Relaxed structures: CaCuBi

Films of CaCuBi with (010) faces were cut to different thicknesses. Each has the bulk's composition, and bare surfaces. Indices refer to the conventional cell of the ordered crystal (Pnma). The in-plane lattice was held at the bulk's, and all atoms relaxed.

The (010) surface of CaCuBi (Pnma), 4.6 Å film, relaxed in PBEsol:
12
Lattice="7.8748 0 0 0 7.6007 0 0 0 15.3081" pbc="T T F"
Bi 6.807 2.118 6.258
Bi 5.005 5.918 6.258
Ca 1.415 0.099 6.635
Ca 2.522 3.9 6.635
Cu 4.447 0.981 7.026
Cu 7.365 4.781 7.026
Cu 0.51 2.819 8.282
Cu 3.428 6.62 8.282
Ca 5.353 3.701 8.673
Ca 6.459 7.501 8.673
Bi 2.87 1.683 9.05
Bi 1.067 5.483 9.05

The (010) surface of CaCuBi (Pnma), 4.6 Å film, relaxed in r2SCAN:
12
Lattice="7.8805 0 0 0 8.2966 0 0 0 15.3081" pbc="T T F"
Bi 6.835 2.205 6.327
Bi 4.985 6.353 6.327
Ca 1.455 0.269 6.686
Ca 2.485 4.417 6.686
Cu 4.482 0.986 7.092
Cu 7.338 5.135 7.092
Cu 0.542 3.162 8.216
Cu 3.398 7.31 8.216
Ca 5.395 3.879 8.622
Ca 6.426 8.028 8.622
Bi 2.895 1.944 8.981
Bi 1.045 6.092 8.981

The (010) surface of CaCuBi (Pnma), 6.9 Å film, relaxed in PBEsol:
18
Lattice="7.8748 0 0 0 7.6007 0 0 0 17.6162" pbc="T T F"
Bi 7.225 2.289 6.285
Bi 4.588 6.09 6.285
Ca 1.726 0.068 6.651
Cu 4.812 1.154 6.664
Ca 2.211 3.868 6.651
Cu 7 4.954 6.664
Bi 3.222 1.748 8.808
Cu 0.47 2.301 8.808
Ca 5.584 3.784 8.808
Bi 0.716 5.548 8.808
Cu 3.467 6.102 8.808
Ca 6.229 7.585 8.808
Ca 1.726 0.068 10.965
Cu 4.812 1.154 10.952
Ca 2.211 3.868 10.965
Cu 7 4.954 10.952
Bi 7.225 2.289 11.331
Bi 4.588 6.09 11.331

The (010) surface of CaCuBi (Pnma), 6.9 Å film, relaxed in r2SCAN:
18
Lattice="7.8805 0 0 0 8.2966 0 0 0 17.6162" pbc="T T F"
Bi 7.277 2.528 6.295
Bi 4.543 6.676 6.295
Cu 4.936 1.165 6.659
Cu 6.884 5.313 6.659
Ca 1.829 0.19 6.77
Ca 2.112 4.339 6.77
Bi 3.291 2.112 8.808
Cu 0.473 2.29 8.808
Ca 5.707 4.048 8.808
Bi 0.649 6.261 8.808
Cu 3.467 6.438 8.808
Ca 6.114 8.196 8.808
Ca 1.829 0.19 10.846
Ca 2.112 4.339 10.846
Cu 4.936 1.165 10.957
Cu 6.884 5.313 10.957
Bi 7.277 2.528 11.321
Bi 4.543 6.676 11.321

The (010) surface of CaCuBi (Pnma), 9.2 Å film, relaxed in PBEsol:
24
Lattice="7.8748 0 0 0 7.6007 0 0 0 19.9243" pbc="T T F"
Bi 7.209 2.234 6.314
Bi 4.604 6.034 6.314
Cu 4.779 1.118 6.673
Ca 2.236 3.796 6.659
Cu 7.033 4.918 6.673
Ca 1.701 7.596 6.659
Cu 0.559 2.397 8.746
Cu 3.378 6.198 8.746
Bi 3.206 1.662 8.815
Ca 5.578 3.79 8.802
Bi 0.731 5.463 8.815
Ca 6.234 7.59 8.802
Ca 1.64 0.01 11.122
Bi 7.143 2.138 11.109
Ca 2.297 3.811 11.122
Bi 4.669 5.938 11.109
Cu 4.497 1.403 11.179
Cu 7.315 5.204 11.179
Ca 6.173 0.004 13.266
Cu 0.842 2.683 13.252
Ca 5.639 3.805 13.266
Cu 3.095 6.483 13.252
Bi 3.271 1.567 13.61
Bi 0.666 5.367 13.61

The (010) surface of CaCuBi (Pnma), 9.2 Å film, relaxed in r2SCAN:
24
Lattice="7.8805 0 0 0 8.2966 0 0 0 19.9243" pbc="T T F"
Bi 7.258 2.413 6.369
Bi 4.562 6.561 6.369
Cu 4.956 1.004 6.664
Cu 6.865 5.152 6.664
Ca 1.848 0.088 6.774
Ca 2.093 4.236 6.774
Bi 3.341 2.058 8.73
Bi 0.6 6.206 8.73
Cu 0.595 2.168 8.766
Cu 3.345 6.316 8.766
Ca 5.815 4.072 8.979
Ca 6.005 8.221 8.979
Ca 1.875 0.076 10.945
Ca 2.065 4.224 10.945
Cu 4.535 1.981 11.159
Bi 7.281 2.091 11.194
Cu 7.285 6.129 11.159
Bi 4.54 6.239 11.194
Ca 5.788 4.06 13.15
Ca 6.033 8.209 13.15
Cu 1.016 3.145 13.26
Cu 2.924 7.293 13.26
Bi 3.318 1.735 13.555
Bi 0.622 5.884 13.555

The (010) surface of CaCuBi (Pnma), 11.5 Å film, relaxed in PBEsol:
30
Lattice="7.8748 0 0 0 7.6007 0 0 0 22.2324" pbc="T T F"
Bi 7.205 2.272 6.291
Bi 4.607 6.072 6.291
Ca 1.718 0.048 6.673
Cu 4.777 1.147 6.678
Ca 2.219 3.848 6.673
Cu 7.035 4.947 6.678
Cu 0.535 2.331 8.728
Cu 3.402 6.132 8.728
Ca 6.228 0.025 8.8
Bi 3.212 1.739 8.827
Ca 5.585 3.825 8.8
Bi 0.725 5.54 8.827
Ca 1.698 0.028 11.116
Cu 4.615 1.283 11.116
Bi 7.156 2.221 11.116
Ca 2.239 3.828 11.116
Cu 7.197 5.083 11.116
Bi 4.656 6.021 11.116
Ca 6.228 0.025 13.433
Bi 3.212 1.739 13.406
Ca 5.585 3.825 13.433
Bi 0.725 5.54 13.406
Cu 0.535 2.331 13.505
Cu 3.402 6.132 13.505
Ca 1.718 0.048 15.56
Cu 4.777 1.147 15.554
Ca 2.219 3.848 15.56
Cu 7.035 4.947 15.554
Bi 7.205 2.272 15.942
Bi 4.607 6.072 15.942

The (010) surface of CaCuBi (Pnma), 11.5 Å film, relaxed in r2SCAN:
30
Lattice="7.8805 0 0 0 8.2966 0 0 0 22.2324" pbc="T T F"
Bi 7.252 2.498 6.341
Bi 4.569 6.646 6.341
Cu 4.943 1.096 6.683
Cu 6.877 5.244 6.683
Ca 1.854 0.145 6.8
Ca 2.086 4.293 6.8
Cu 0.581 2.203 8.733
Cu 3.359 6.351 8.733
Bi 3.305 2.121 8.79
Bi 0.636 6.269 8.79
Ca 5.801 4.129 8.958
Ca 6.02 8.277 8.958
Ca 1.939 0.083 11.116
Cu 4.607 2.027 11.116
Bi 7.271 2.168 11.116
Ca 2.001 4.232 11.116
Cu 7.214 6.175 11.116
Bi 4.549 6.316 11.116
Ca 5.801 4.129 13.274
Ca 6.02 8.277 13.274
Bi 3.305 2.121 13.442
Bi 0.636 6.269 13.442
Cu 0.581 2.203 13.5
Cu 3.359 6.351 13.5
Ca 1.854 0.145 15.432
Ca 2.086 4.293 15.432
Cu 4.943 1.096 15.549
Cu 6.877 5.244 15.549
Bi 7.252 2.498 15.892
Bi 4.569 6.646 15.892
